Trigonal PbSn2Se2Te from first principles

The starting structure is that of PbSn2Se3 (P-3m1), with 1/3 of the Se replaced by Te in one ordered arrangement.

The geometry is from HSE06 (our DFT code, 420 eV cutoff) under symmetry constraints. Values from r2SCAN (our DFT code) and the machine-learned potential PET-OMat-S follow a separate relaxation.

Computing times, on virtual CPUs of a shared AMD EPYC server
Method | k-points | One run
HSE06 (our DFT code) | 7×7×2 | 94 s on 2 CPUs
r2SCAN (our DFT code) | 7×7×2 | 39 s on 1 CPU
r2SCAN+rVV10 (VASP) | 7×7×2 | not given
MS-B86bl (VASP) | 7×7×2 | not given
HISS+SOC (our DFT code) | 5×5×2 | 4.9 min on 4 CPUs
PET-OMat-S | n/a | under 1 s on 1 CPU
One run is the wall time to compute the 6-atom cell from scratch, at fixed geometry with those k-points, plus any analysis of its bands, orbitals and charges, which differs between methods. Semilocal runs correct the energies, forces and stresses of HISS+SOC (our DFT code) for a coarse k-mesh, and a single run's time leaves them out.

Spin-orbit coupling is left out of the properties listed below, though the crystal holds Pb and Te.

{"space_group": "P3m1 (No. 156)", "abc_angstrom": [4.359, 4.359, 10.857], "angles": [90, 90, 120], "sites": [["Se", "1c", 0.6667, 0.3333, 0.1897], ["Se", "1b", 0.3333, 0.6667, 0.5039], ["Sn", "1c", 0.6667, 0.3333, 0.6417], ["Sn", "1a", 0, 0, 0.3283], ["Te", "1a", 0, 0, 0.8328], ["Pb", "1b", 0.3333, 0.6667, 0.0037]]}

The polar vibrations of monochalcogenides of Ge, Sn or Pb are sensitive to the pseudopotential, the basis and, with a narrow gap or none, the k-mesh. Under one functional, two programs can differ on them by tens of cm⁻¹, and even on whether the cell is stable, so a difference between methods needn't come from the functional. At 0 K, PBEsol in our DFT code finds no imaginary vibration at the zone centre.

Band gap (eV): HSE06 gives 0.44, r2SCAN gives 0.37
Formation energy (eV/atom): HSE06 gives −0.412, r2SCAN gives −0.437, PET-OMat-S gives −0.426
Volume per atom (Å³): HSE06 gives 29.78, r2SCAN gives 29.92, PET-OMat-S gives 30.33
Bulk modulus (GPa): PET-OMat-S gives 31
Harmonic-mean electron mass (m_e): r2SCAN gives 0.338

In HSE06 the gap is direct. Local-orbital PBEsol in the program GPAW disagrees on the harmonic-mean electron mass, giving 0.174 m_e. PBEsol in our DFT code disagrees on the bulk modulus, giving 51 GPa.